Crystal record: CoPt (P63/mmc)

CoPt was modelled from CoPd (P63/mmc; itself made from Pd by substitution) by replacing Pd by Pt.

VASP relaxed the cell in PBEsol, with PBE PAW potentials (Co, Pt), a 500 eV cutoff, Gaussian smearing of 0.1 eV. A copy was also relaxed with the machine-learned potential PET-OMat-S, r2SCAN (VASP) and LDA (GPAW).

Computing times, on virtual CPUs of a shared server
Method | k-points | One run
PBEsol (VASP) | 15×15×4 | not given
LDA (GPAW) | 15×15×4 | 2.9 min on 2 CPUs
r2SCAN (VASP) | 15×15×4 | not given
PET-OMat-S | n/a | under 1 s on 1 CPU
One run is the wall time to compute the 4-atom cell from scratch, at fixed geometry with those k-points, plus any analysis of its bands, orbitals and charges, which differs between methods.

The density of states is a broadened average over interpolated bands, and can be 20% or more from the value at the Fermi level itself. The Fermi velocity is from interpolated bands, which at times puts it 10 to 20% too low. Bulk CoPt was computed with parallel spins. At its relaxed geometry under PBEsol, the lower of two antiparallel starts ends about 50 meV per magnetic atom higher, and no other order was tried.

The crystal is hexagonal, P63/mmc (No. 194), with a = 2.676 Å, c = 8.434 Å. Its sites are Co 2a (0, 0, 0); Pt 2c (1/3, 2/3, 1/4).

Property | PBEsol | PET-OMat-S | r2SCAN | LDA
Formation energy (eV/atom) | −0.012 | −0.038 | −0.066 | 0.018
Spin moment per atom (μB) | 1.09 | n/a | 1.16 | 1.07
Volume per atom (Å³) | 13.07 | 13.58 | 13.41 | 12.75
Bulk modulus (GPa) | n/a | 201 | n/a | n/a
Density of states at E_F (states/eV per atom) | 1.03 | n/a | 0.91 | 1.02
Highest phonon at Γ (cm⁻¹) | 254 | 230 | n/a | n/a
Mean Fermi velocity (10⁵ m/s) | 3.6 | n/a | 4.1 | 3.6

It has no band gap in PBEsol, and the states at the Fermi level are mainly Co d and Pt d.

At 0 K, PBEsol finds no imaginary vibration at the zone centre.